Relaxed structures: Ge3Si3N8

One point defect at a time was put into Ge3Si3N8: N vacancy (next to 1 Ge and 2 Si); Si vacancy; Ge interstitial. The perfect cell has 28 atoms. Its lattice was held, and the atoms relaxed.

Ge3Si3N8 (P31c), relaxed in PBEsol (GPAW):
{"group": "P31c", "cell": {"a": 7.999, "c": 5.818}, "sites": [["Ge", "6c", 0.0801, 0.5097, 0.6966], ["N", "2a", 0, 0, 0.4911], ["N", "2b", "1/3", "2/3", 0.6076], ["N", "6c", 0.0036, 0.6942, 0.7379], ["N", "6c", 0.0579, 0.3883, 0.974], ["Si", "6c", 0.0803, 0.8326, 0.9906]]}

A neutral N vacancy (next to 1 Ge and 2 Si) in Ge3Si3N8 (P31c), 28-atom cell, spin-polarized, relaxed in r2SCAN (VASP):
27
Lattice="0 0 -5.785 3.9787 -6.8914 0 -3.9787 -6.8914 0" pbc="T T T"
N -3.936 -6.962 -5.76
N -0.006 -9.183 -5.128
Ge -1.662 -9.841 -4.695
Ge 1.381 -10.267 -4.621
Ge 0.233 -7.432 -4.64
N -1.214 -11.643 -4.421
N -1.514 -6.849 -4.391
N -1.222 -2.132 -4.407
N -2.344 -9.106 -3.151
N 1.044 -11.067 -2.976
Si -2.367 -7.395 -2.96
N 1.125 -7.292 -3.047
Si -0.439 -11.979 -2.892
Si 2.683 -8.046 -2.944
N 3.926 -6.811 -2.892
N 0.038 -4.616 -2.244
Ge 1.561 -3.58 -1.891
Ge 0.23 -6.363 -1.758
Ge -1.595 -3.925 -1.739
N -1.542 -6.877 -1.513
N -1.209 -2.127 -1.512
N 1.129 -2.736 -0.252
N 1.139 -6.521 -0.166
N -2.24 -4.606 -0.147
Si -0.301 -1.774 -0.068
Si -2.319 -6.334 -0.045
Si 2.712 -5.821 0

A neutral N vacancy (next to 1 Ge and 2 Si) in Ge3Si3N8 (P31c), 28-atom cell, spin-polarized, relaxed in PBEsol (GPAW):
27
Lattice="0 0 -5.8179 3.9994 -6.9272 0 -3.9994 -6.9272 0" pbc="T T T"
N 0.037 -0.063 -5.794
N -0.004 -9.23 -5.183
Ge -1.668 -9.884 -4.716
Ge 0.249 -7.472 -4.677
Ge 1.378 -10.325 -4.639
N -1.221 -11.694 -4.437
N -1.515 -6.894 -4.415
N -1.235 -2.148 -4.429
N -2.357 -9.161 -3.158
N 1.139 -7.327 -3.07
N 1.04 -11.127 -2.983
Si 2.7 -8.095 -2.96
Si -2.373 -7.436 -2.974
Si -0.445 -12.054 -2.894
N 3.952 -6.857 -2.909
N 0.031 -4.64 -2.283
Ge 1.556 -3.607 -1.891
Ge 0.233 -6.394 -1.773
Ge -1.606 -3.952 -1.741
N -1.547 -6.912 -1.52
N -1.221 -2.14 -1.515
N 1.13 -2.745 -0.251
N 1.157 -6.544 -0.178
N -2.251 -4.636 -0.139
Si -0.31 -1.779 -0.064
Si -2.33 -6.372 -0.041
Si 2.735 -5.815 -0.026

A neutral Si vacancy in Ge3Si3N8 (P31c), 28-atom cell, spin-polarized, relaxed in r2SCAN (VASP):
27
Lattice="0 0 -5.785 3.9787 -6.8914 0 -3.9787 -6.8914 0" pbc="T T T"
N -3.875 -6.946 -5.743
N -0.037 -9.234 -5.134
Ge 1.406 -10.26 -4.673
Ge 0.204 -7.472 -4.656
Ge -1.683 -9.914 -4.645
N 2.729 -8.991 -4.414
N -1.542 -6.873 -4.414
N 2.545 -4.779 -4.198
N 1.144 -11.139 -3.08
N -2.264 -9.13 -3.071
N 1.079 -7.323 -3.052
Si -0.311 -12.066 -2.97
Si 2.647 -8.027 -2.961
Si -2.344 -7.423 -2.964
N 3.958 -6.876 -2.892
N 0.054 -4.601 -2.224
Ge 0.229 -6.36 -1.773
Ge -1.593 -3.919 -1.771
Ge 1.42 -3.474 -1.761
N -1.544 -6.835 -1.559
N -1.08 -11.446 -1.545
N -1.209 -2.115 -1.531
N 1.157 -6.685 -0.225
N -2.161 -4.59 -0.171
Si -2.302 -6.305 -0.086
N 1.049 -2.727 -0.144
Si -0.348 -1.709 -0.062

A neutral Si vacancy in Ge3Si3N8 (P31c), 28-atom cell, spin-polarized, relaxed in PBEsol (GPAW):
27
Lattice="0 0 -5.8179 3.9994 -6.9272 0 -3.9994 -6.9272 0" pbc="T T T"
N -3.872 -7.023 -5.809
N -0.059 -9.263 -5.171
Ge 1.381 -10.313 -4.704
Ge -1.704 -9.963 -4.66
Ge 0.234 -7.487 -4.68
N 2.724 -9.051 -4.438
N -1.524 -6.88 -4.429
N 2.552 -4.806 -4.242
N 1.142 -11.216 -3.11
N -2.294 -9.156 -3.09
N 1.1 -7.362 -3.059
Si -0.344 -12.124 -2.984
Si 2.667 -8.082 -2.974
Si -2.343 -7.438 -2.975
N 3.98 -6.91 -2.922
N 0.058 -4.63 -2.246
Ge -1.607 -3.963 -1.791
Ge 1.432 -3.487 -1.776
Ge 0.274 -6.394 -1.746
N -1.53 -6.859 -1.554
N -1.095 -11.506 -1.548
N -1.226 -2.151 -1.547
N 1.237 -6.734 -0.21
N -2.205 -4.614 -0.179
Si -2.314 -6.337 -0.074
N 1.038 -2.724 -0.146
Si -0.387 -1.72 -0.065

A neutral Ge interstitial in Ge3Si3N8 (P31c), 28-atom cell, relaxed in r2SCAN (VASP):
29
Lattice="0 0 -5.785 3.9787 -6.8914 0 -3.9787 -6.8914 0" pbc="T T T"
N 0.061 -9.277 -5.071
Ge 0.296 -7.434 -4.662
Ge 1.556 -10.363 -4.608
Ge -1.681 -9.871 -4.619
N 2.746 -8.948 -4.466
N -1.488 -7.019 -4.446
N 2.709 -4.77 -4.433
N 1.177 -11.322 -3.148
N -2.36 -9.16 -3.111
N 1.157 -7.246 -3.065
N 0.009 -13.748 -3.007
Si -0.339 -12.082 -3.026
Si 2.731 -8.011 -2.991
Si -2.338 -7.436 -2.983
N -0.096 -4.545 -2.246
Ge 0.188 -6.275 -1.807
Ge 1.281 -3.472 -1.786
Ge -1.823 -3.794 -1.658
N -1.552 -6.867 -1.559
N -0.967 -2.048 -1.597
N -1.185 -11.567 -1.535
Ge 0.086 -9.439 -1.353
N 1.148 -6.536 -0.232
N 1.126 -2.642 -0.157
N -3.938 -6.828 -0.059
Si -2.266 -6.355 -0.06
Si 2.684 -5.722 -0.097
Si -0.283 -1.646 -0.087
N -1.926 -4.694 -0.038

A neutral Ge interstitial in Ge3Si3N8 (P31c), 28-atom cell, relaxed in PBEsol (GPAW):
29
Lattice="0 0 -5.8179 3.9994 -6.9272 0 -3.9994 -6.9272 0" pbc="T T T"
N 0.06 -9.327 -5.125
Ge 0.306 -7.486 -4.691
Ge 1.554 -10.415 -4.645
Ge -1.683 -9.91 -4.644
N 2.747 -8.986 -4.495
N -1.49 -7.065 -4.464
N 2.711 -4.79 -4.45
N 1.186 -11.392 -3.171
N -2.385 -9.201 -3.128
N 1.157 -7.303 -3.07
N 0.006 -13.815 -3.015
Si -0.349 -12.137 -3.039
Si 2.746 -8.058 -3.004
Si -2.35 -7.47 -2.991
N -0.108 -4.572 -2.284
Ge 0.191 -6.307 -1.813
Ge 1.269 -3.485 -1.794
Ge -1.83 -3.817 -1.669
N -1.552 -6.919 -1.553
N -0.945 -2.073 -1.61
N -1.193 -11.607 -1.535
Ge 0.072 -9.494 -1.398
N 1.162 -6.574 -0.236
N 1.135 -2.644 -0.157
N -3.958 -6.855 -0.052
Si -2.273 -6.39 -0.05
Si 2.699 -5.743 -0.094
Si -0.284 -1.647 -0.082
N -1.904 -4.723 -0.035
